Relaxed structures: HfTi5N6

The amount of Pb in HfTi5N6 was varied, by putting it in place of one Ti atom (site 3 of 3) in cells of 24 and 12 atoms. In each cell the atoms and the lattice relaxed.

Pb substituting for Ti (site 3 of 3) in HfTi5N6 (P2/m), 10% Pb, relaxed in PBEsol (VASP):
24
Lattice="-5.3574 3.0864 0.0039 5.3574 3.0864 -0.0039 0.0055 3.0864 -7.4606" pbc="T T T"
Ti 0.039 3.086 -7.382
Hf -2.673 4.645 -7.446
Hf -2.673 7.701 -7.446
Ti 0.014 6.173 -7.342
N 0.891 4.619 -6.197
N 3.61 6.173 -6.198
N 0.891 7.727 -6.197
N -1.769 6.173 -6.145
Ti 1.686 3.086 -4.981
Ti -0.824 4.562 -5.003
Ti 4.533 4.697 -5.007
Ti 1.766 6.173 -5.025
N -2.755 4.493 -3.821
N 2.603 4.767 -3.825
N 0.156 6.173 -3.82
N 0.001 3.086 -3.72
Ti -1.773 3.086 -2.596
Pb -1.772 6.173 -2.551
Ti 0.854 1.565 -2.481
Ti 0.854 4.608 -2.481
N -3.596 3.086 -1.287
N -0.798 1.67 -1.156
N 1.613 3.086 -1.187
N -0.798 4.503 -1.156

Pb substituting for Ti (site 3 of 3) in HfTi5N6 (P2/m), 20% Pb, relaxed in PBEsol (VASP):
12
Lattice="0 -3.0522 0 -5.6325 0 0.0051 0.0083 0 -7.6341" pbc="T T T"
Hf -2.841 -1.526 -7.537
Ti -5.598 0 -7.547
N -4.676 -1.526 -6.358
N -1.812 0 -6.295
Ti -0.746 -1.526 -5.225
Ti -3.866 0 -5.111
N -3.163 -1.526 -3.961
N -5.479 0 -3.926
Ti -4.676 -1.526 -2.599
Pb -1.834 0 -2.62
N -3.901 0 -1.239
N -0.779 -1.526 -0.986

Pb substituting for Ti (site 3 of 3) in HfTi5N6 (P2/m), 20% Pb, relaxed in r2SCAN (VASP):
12
Lattice="0 -3.076 0 -5.6701 0 0.0241 0.034 0 -7.712" pbc="T T T"
Hf -2.846 -1.538 -7.601
Ti -5.626 0 -7.606
N -4.675 -1.538 -6.413
N -1.818 0 -6.365
Ti -0.729 -1.538 -5.281
Ti -3.88 0 -5.138
N -3.169 -1.538 -3.989
N -5.499 0 -3.952
Ti -4.676 -1.538 -2.635
Pb -1.823 0 -2.634
N -3.91 0 -1.23
N -0.802 -1.538 -0.971
